Relaxed structures: CsAuZnTe2

The amount of Hg in CsAuZnTe2 was varied, by putting it in place of one Au atom in cells of 40 and 20 atoms. In each cell the atoms and the lattice relaxed.

CsAuZnTe2 (Cmme), relaxed in PBEsol (our DFT code):
{"group": "Cmme", "cell": {"a": 6.54, "b": 14.223, "c": 7.167}, "sites": [["Au", "4d", 0, 0, 0.5], ["Cs", "4g", 0, 0.25, 0.7304], ["Te", "8m", 0, 0.1053, 0.2067], ["Zn", "4a", 0.25, 0, 0]]}

CsAuZnTe2 (Cmme), relaxed in AM05+U (VASP):
{"group": "Cmme", "cell": {"a": 6.624, "b": 14.503, "c": 7.205}, "sites": [["Au", "4d", 0, 0, 0.5], ["Cs", "4g", 0, 0.25, 0.7329], ["Te", "8m", 0, 0.1013, 0.2055], ["Zn", "4a", 0.25, 0, 0]]}

CsAuZnTe2 (Cmme), relaxed in r2SCAN+D4 (our DFT code):
{"group": "Cmme", "cell": {"a": 6.64, "b": 14.468, "c": 7.144}, "sites": [["Au", "4d", 0, 0, 0.5], ["Cs", "4g", 0, 0.25, 0.7249], ["Te", "8m", 0, 0.1044, 0.2053], ["Zn", "4a", 0.25, 0, 0]]}

CsAuZnTe2 (Cmme), relaxed in r2SCAN50 (our DFT code):
{"group": "Cmme", "cell": {"a": 6.702, "b": 14.682, "c": 7.095}, "sites": [["Au", "4d", 0, 0, 0.5], ["Cs", "4g", 0, 0.25, 0.7329], ["Te", "8m", 0, 0.1024, 0.2058], ["Zn", "4a", 0.25, 0, 0]]}

CsAuZnTe2 (Cmme), relaxed in WC (SIESTA):
{"group": "Cmme", "cell": {"a": 6.405, "b": 14.317, "c": 7.209}, "sites": [["Au", "4d", 0, 0, 0.5], ["Cs", "4g", 0, 0.25, 0.7281], ["Te", "8m", 0, 0.1094, 0.2067], ["Zn", "4a", 0.25, 0, 0]]}

Hg substituting for Au in CsAuZnTe2 (Cmme), 12.5% Hg, spin-polarized, relaxed in r2SCAN (our DFT code):
{"group": "P-1", "cell": {"a": 10.818, "b": 10.885, "c": 13.305, "alpha": 72.18, "beta": 72.11, "gamma": 85.04}, "sites": [["Au", "1a", 0, 0, 0], ["Au", "1b", 0, 0, 0.5], ["Au", "1h", 0.5, 0.5, 0.5], ["Au", "2i", 0.006, 0.0005, 0.7476], ["Au", "2i", 0.4982, 0.5013, 0.2445], ["Cs", "2i", 0.1349, 0.6315, 0.3077], ["Cs", "2i", 0.1475, 0.6418, 0.8025], ["Cs", "2i", 0.3555, 0.8781, 0.9427], ["Cs", "2i", 0.3668, 0.8615, 0.4418], ["Hg", "1e", 0.5, 0.5, 0], ["Te", "2i", 0.0392, 0.2477, 0.4319], ["Te", "2i", 0.0434, 0.2465, 0.9236], ["Te", "2i", 0.2163, 0.4527, 0.0819], ["Te", "2i", 0.2428, 0.045, 0.1798], ["Te", "2i", 0.2523, 0.4523, 0.574], ["Te", "2i", 0.255, 0.0466, 0.6726], ["Te", "2i", 0.4495, 0.2551, 0.3166], ["Te", "2i", 0.4516, 0.2527, 0.8307], ["Zn", "2i", 0.2376, 0.2523, 0.2505], ["Zn", "2i", 0.2398, 0.2505, 0.0051], ["Zn", "2i", 0.2492, 0.2504, 0.4983], ["Zn", "2i", 0.2512, 0.2488, 0.7504]]}

Hg substituting for Au in CsAuZnTe2 (Cmme), 12.5% Hg, spin-polarized, relaxed in PBEsol (our DFT code):
{"group": "P-1", "cell": {"a": 10.571, "b": 10.82, "c": 12.96, "alpha": 72.54, "beta": 72.18, "gamma": 84.07}, "sites": [["Au", "1a", 0, 0, 0], ["Au", "1b", 0, 0, 0.5], ["Au", "1h", 0.5, 0.5, 0.5], ["Au", "2i", 0.0049, 0.0009, 0.7462], ["Au", "2i", 0.4984, 0.5025, 0.2471], ["Cs", "2i", 0.1346, 0.6285, 0.309], ["Cs", "2i", 0.1475, 0.643, 0.8023], ["Cs", "2i", 0.3557, 0.8843, 0.9413], ["Cs", "2i", 0.3689, 0.8615, 0.4414], ["Hg", "1e", 0.5, 0.5, 0], ["Te", "2i", 0.0338, 0.248, 0.4325], ["Te", "2i", 0.0382, 0.2466, 0.9254], ["Te", "2i", 0.2131, 0.457, 0.0809], ["Te", "2i", 0.2473, 0.0445, 0.18], ["Te", "2i", 0.2487, 0.453, 0.5751], ["Te", "2i", 0.2577, 0.0449, 0.6712], ["Te", "2i", 0.4549, 0.2563, 0.3143], ["Te", "2i", 0.4565, 0.2517, 0.8302], ["Zn", "2i", 0.238, 0.2546, 0.2491], ["Zn", "2i", 0.2401, 0.2515, 0.0057], ["Zn", "2i", 0.2491, 0.2506, 0.4975], ["Zn", "2i", 0.2511, 0.2477, 0.7507]]}

Hg substituting for Au in CsAuZnTe2 (Cmme), 12.5% Hg, spin-polarized, relaxed in r2SCAN+D4 (our DFT code):
{"group": "P-1", "cell": {"a": 10.762, "b": 10.789, "c": 13.193, "alpha": 72.17, "beta": 72.09, "gamma": 85.0}, "sites": [["Au", "1a", 0, 0, 0], ["Au", "1e", 0.5, 0.5, 0], ["Au", "1h", 0.5, 0.5, 0.5], ["Au", "2i", 0.0014, 0.9982, 0.7454], ["Au", "2i", 0.4994, 0.4947, 0.752], ["Cs", "2i", 0.1342, 0.6354, 0.8072], ["Cs", "2i", 0.1422, 0.647, 0.3018], ["Cs", "2i", 0.3604, 0.8679, 0.9421], ["Cs", "2i", 0.3738, 0.8547, 0.4443], ["Hg", "1b", 0, 0, 0.5], ["Te", "2i", 0.0443, 0.2838, 0.4189], ["Te", "2i", 0.0454, 0.2485, 0.9267], ["Te", "2i", 0.2477, 0.0493, 0.1831], ["Te", "2i", 0.2496, 0.4615, 0.0688], ["Te", "2i", 0.2502, 0.0472, 0.6691], ["Te", "2i", 0.2509, 0.4569, 0.5765], ["Te", "2i", 0.4564, 0.2448, 0.8266], ["Te", "2i", 0.4579, 0.2557, 0.3196], ["Zn", "2i", 0.2477, 0.2618, 0.2497], ["Zn", "2i", 0.2495, 0.2592, 0.495], ["Zn", "2i", 0.25, 0.2509, 0.0018], ["Zn", "2i", 0.2515, 0.2488, 0.7496]]}

Hg substituting for Au in CsAuZnTe2 (Cmme), 12.5% Hg, spin-polarized, relaxed in HSE06 (our DFT code):
{"group": "P-1", "cell": {"a": 10.878, "b": 10.968, "c": 13.467, "alpha": 72.22, "beta": 72.01, "gamma": 85.52}, "sites": [["Au", "1a", 0, 0, 0], ["Au", "1b", 0, 0, 0.5], ["Au", "1h", 0.5, 0.5, 0.5], ["Au", "2i", 0.0074, 0.0006, 0.7472], ["Au", "2i", 0.498, 0.5011, 0.2427], ["Cs", "2i", 0.131, 0.6278, 0.3096], ["Cs", "2i", 0.1452, 0.6375, 0.8056], ["Cs", "2i", 0.3596, 0.8839, 0.9398], ["Cs", "2i", 0.3669, 0.8653, 0.4397], ["Hg", "1e", 0.5, 0.5, 0], ["Te", "2i", 0.0402, 0.246, 0.4326], ["Te", "2i", 0.0433, 0.245, 0.9232], ["Te", "2i", 0.2174, 0.451, 0.0827], ["Te", "2i", 0.2402, 0.0464, 0.1793], ["Te", "2i", 0.2534, 0.4514, 0.5742], ["Te", "2i", 0.2552, 0.0483, 0.6722], ["Te", "2i", 0.4483, 0.2566, 0.3163], ["Te", "2i", 0.4498, 0.2547, 0.8312], ["Zn", "2i", 0.2371, 0.2515, 0.2509], ["Zn", "2i", 0.2381, 0.2505, 0.0053], ["Zn", "2i", 0.2497, 0.2507, 0.4984], ["Zn", "2i", 0.2511, 0.2494, 0.7501]]}

Hg substituting for Au in CsAuZnTe2 (Cmme), 12.5% Hg, spin-polarized, relaxed in r2SCAN50 (our DFT code):
{"group": "P-1", "cell": {"a": 10.79, "b": 10.841, "c": 13.351, "alpha": 72.09, "beta": 71.99, "gamma": 86.12}, "sites": [["Au", "1a", 0, 0, 0], ["Au", "1e", 0.5, 0.5, 0], ["Au", "1h", 0.5, 0.5, 0.5], ["Au", "2i", 0.0007, 0.9982, 0.7454], ["Au", "2i", 0.4995, 0.4942, 0.7518], ["Cs", "2i", 0.1306, 0.6307, 0.8093], ["Cs", "2i", 0.137, 0.6441, 0.3047], ["Cs", "2i", 0.3646, 0.8685, 0.9401], ["Cs", "2i", 0.3772, 0.8604, 0.4417], ["Hg", "1b", 0, 0, 0.5], ["Te", "2i", 0.0464, 0.2464, 0.9269], ["Te", "2i", 0.0473, 0.2805, 0.4182], ["Te", "2i", 0.2467, 0.0514, 0.1819], ["Te", "2i", 0.2476, 0.0497, 0.6694], ["Te", "2i", 0.2515, 0.459, 0.0686], ["Te", "2i", 0.2525, 0.4558, 0.5771], ["Te", "2i", 0.4548, 0.2465, 0.826], ["Te", "2i", 0.4566, 0.2584, 0.3203], ["Zn", "2i", 0.2492, 0.2616, 0.2488], ["Zn", "2i", 0.2499, 0.2602, 0.4954], ["Zn", "2i", 0.2502, 0.2507, 0.0012], ["Zn", "2i", 0.2509, 0.2492, 0.7497]]}

Hg substituting for Au in CsAuZnTe2 (Cmme), 12.5% Hg, spin-polarized, relaxed in WC (SIESTA):
{"group": "P-1", "cell": {"a": 10.347, "b": 11.199, "c": 12.597, "alpha": 73.69, "beta": 72.33, "gamma": 83.88}, "sites": [["Au", "1a", 0, 0, 0], ["Au", "1b", 0, 0, 0.5], ["Au", "1h", 0.5, 0.5, 0.5], ["Au", "2i", 0.0076, 0.9997, 0.7469], ["Au", "2i", 0.4995, 0.5047, 0.2429], ["Cs", "2i", 0.1437, 0.6188, 0.3083], ["Cs", "2i", 0.1503, 0.6478, 0.8011], ["Cs", "2i", 0.354, 0.8947, 0.9384], ["Cs", "2i", 0.3638, 0.8542, 0.4445], ["Hg", "1e", 0.5, 0.5, 0], ["Te", "2i", 0.0225, 0.2449, 0.4376], ["Te", "2i", 0.0287, 0.2429, 0.9272], ["Te", "2i", 0.2053, 0.4556, 0.0802], ["Te", "2i", 0.2396, 0.4502, 0.581], ["Te", "2i", 0.2543, 0.0472, 0.1807], ["Te", "2i", 0.2702, 0.0462, 0.6646], ["Te", "2i", 0.4628, 0.2622, 0.309], ["Te", "2i", 0.4665, 0.2519, 0.8297], ["Zn", "2i", 0.2349, 0.2569, 0.2482], ["Zn", "2i", 0.2392, 0.25, 0.0077], ["Zn", "2i", 0.2487, 0.2517, 0.498], ["Zn", "2i", 0.2527, 0.2448, 0.7503]]}

Hg substituting for Au in CsAuZnTe2 (Cmme), 25% Hg, relaxed in r2SCAN (our DFT code):
{"group": "P-1", "cell": {"a": 8.081, "b": 9.907, "c": 9.921, "alpha": 97.52, "beta": 107.81, "gamma": 103.22}, "sites": [["Au", "1c", 0, 0.5, 0], ["Au", "2i", 0.0021, 0.235, 0.7327], ["Cs", "2i", 0.4659, 0.7421, 0.496], ["Cs", "2i", 0.4993, 0.7283, 0.0283], ["Hg", "1b", 0, 0, 0.5], ["Te", "2i", 0.1947, 0.4304, 0.6459], ["Te", "2i", 0.1962, 0.9474, 0.1726], ["Te", "2i", 0.2003, 0.3978, 0.1952], ["Te", "2i", 0.2312, 0.8885, 0.7366], ["Zn", "2i", 0.0086, 0.8727, 0.8856], ["Zn", "2i", 0.0093, 0.6258, 0.6386]]}

Hg substituting for Au in CsAuZnTe2 (Cmme), 25% Hg, relaxed in PBEsol (our DFT code):
{"group": "P-1", "cell": {"a": 7.892, "b": 9.773, "c": 9.779, "alpha": 99.34, "beta": 108.66, "gamma": 101.59}, "sites": [["Au", "1c", 0, 0.5, 0], ["Au", "2i", 0.0021, 0.2395, 0.7361], ["Cs", "2i", 0.4584, 0.7361, 0.4964], ["Cs", "2i", 0.4915, 0.7234, 0.0286], ["Hg", "1b", 0, 0, 0.5], ["Te", "2i", 0.1983, 0.4292, 0.6499], ["Te", "2i", 0.2028, 0.3923, 0.1953], ["Te", "2i", 0.2039, 0.945, 0.1804], ["Te", "2i", 0.2386, 0.8933, 0.7418], ["Zn", "2i", 0.0109, 0.8771, 0.8875], ["Zn", "2i", 0.011, 0.6302, 0.6404]]}

Hg substituting for Au in CsAuZnTe2 (Cmme), 25% Hg, relaxed in r2SCAN+D4 (our DFT code):
{"group": "P-1", "cell": {"a": 8.011, "b": 9.825, "c": 9.835, "alpha": 97.61, "beta": 107.49, "gamma": 103.46}, "sites": [["Au", "1c", 0, 0.5, 0], ["Au", "2i", 0.0031, 0.2377, 0.7351], ["Cs", "2i", 0.4696, 0.7458, 0.4923], ["Cs", "2i", 0.4972, 0.7261, 0.0273], ["Hg", "1b", 0, 0, 0.5], ["Te", "2i", 0.1992, 0.433, 0.6469], ["Te", "2i", 0.1997, 0.948, 0.1727], ["Te", "2i", 0.2034, 0.3984, 0.1956], ["Te", "2i", 0.2353, 0.8911, 0.736], ["Zn", "2i", 0.009, 0.8737, 0.8849], ["Zn", "2i", 0.0094, 0.6268, 0.6379]]}

Hg substituting for Au in CsAuZnTe2 (Cmme), 25% Hg, relaxed in HSE06 (our DFT code):
{"group": "P-1", "cell": {"a": 8.172, "b": 9.967, "c": 9.983, "alpha": 96.99, "beta": 107.88, "gamma": 103.15}, "sites": [["Au", "1c", 0, 0.5, 0], ["Au", "2i", 0.0012, 0.2336, 0.7311], ["Cs", "2i", 0.4657, 0.7374, 0.504], ["Cs", "2i", 0.4974, 0.2653, 0.9718], ["Hg", "1b", 0, 0, 0.5], ["Te", "2i", 0.1915, 0.4286, 0.6451], ["Te", "2i", 0.1939, 0.9466, 0.1725], ["Te", "2i", 0.1987, 0.3985, 0.1949], ["Te", "2i", 0.2258, 0.8874, 0.736], ["Zn", "2i", 0.0069, 0.8712, 0.8866], ["Zn", "2i", 0.0088, 0.6247, 0.6389]]}
